Trigonal BaSrSTe from first principles

The starting structure is a calculated one from the Alexandria database (agm005213473).

Our DFT code relaxed the cell in HSE06, with our DFT code's soft PAW datasets, plane waves to 540 eV, Gaussian smearing of 0.02 eV, and energies, forces and stresses corrected to twice the k-points along each axis by r2SCAN's change. That geometry also served for the hybrid DD-r2SCANH+SOC (our DFT code). A copy was also relaxed with r2SCAN (our DFT code).

Computing times, on virtual CPUs of a shared AMD EPYC server
Method | k-points | One run
HSE06 (our DFT code) | 4×4×4 | 1.7 min on 1 CPU
r2SCAN (our DFT code) | 8×8×8 | 1.8 min on 1 CPU
MS1 (VASP) | 8×8×8 | not given
r2SCAN+rVV10 (our DFT code) | 8×8×8 | 62 s on 1 CPU
DD-r2SCANH+SOC (our DFT code) | 5×5×5 | 6.4 min on 8 CPUs
RPA@r2SCAN (VASP) | n/a | not given
One run is the wall time to compute the 4-atom cell from scratch, at fixed geometry with those k-points, plus any analysis of its bands, orbitals and charges, which differs between methods. One run of DD-r2SCANH+SOC (our DFT code) leaves out the run for its permittivity. Semilocal runs correct the energies, forces and stresses of HSE06 (our DFT code) for a coarse k-mesh, and a single run's time leaves them out. The RPA's time for a cell covers about twenty starts of its program, on the primitive cell and several k-meshes, which count as one run.

The formation energy's elemental references include the S8 molecule. DD-r2SCANH is a dielectric-dependent global hybrid on r2SCAN, whose share of exact exchange is 1/ε∞. By the cell's electronic permittivity in r2SCAN, 1/ε∞ is 20.1%. The HSE06 k-mesh is coarse, which can put its gap about 0.05 eV off.

The crystal is trigonal (R3m). Its primitive cell in POSCAR format:
BaSrSTe
1.0
-2.3047 3.9918 0
2.3047 3.9918 0
2.3047 -1.3306 -7.6099
S Sr Te Ba
1 1 1 1
Direct
0.4915 0.2542 0.2373
0.9696 0.5152 0.4545
0.4752 0.7624 0.7128
0 0 0

Ba has 3 S at 3.22 and 3 Te at 3.44 Å; Sr has 3 S at 3.13 and 3 Te at 3.31 Å.

At 0 K, PBEsol in our DFT code finds no imaginary vibration at the zone centre. The RPA's numerical error is about 5 meV per atom in a crystal with a clear gap and 15 in one without, or at times three times that, so it doesn't resolve smaller differences. In RPA@r2SCAN (VASP), at the HSE06 geometry, this crystal's formation energy from the elements is −2.239 eV/atom.

Property | HSE06 | r2SCAN | DD-r2SCANH+SOC
Band gap (eV) | 2.36 | 1.99 | 2.73
Formation energy (eV/atom) | −2.119 | −2.228 | n/a
Volume per atom (Å³) | 35.00 | 35.23 | n/a
Bulk modulus (GPa) | 38 | 39 | n/a
Harmonic-mean electron mass (m_e) | 0.395 | 0.410 | n/a
Harmonic-mean hole mass (m_e) | 0.48 | 0.52 | n/a

In HSE06 the gap is indirect. The cohesive energies that follow leave out zero-point motion and spin-orbit coupling. Auxiliary-field quantum Monte Carlo (AFQMC, in our DFT code with VASP) gives a cohesive energy of 4.44 ± 0.05 eV/atom at the HSE06 geometry, while PBEsol gives 4.45, r2SCAN gives 4.48, Hartree-Fock gives 3.19 and the RPA on Hartree-Fock's orbitals gives 4.23.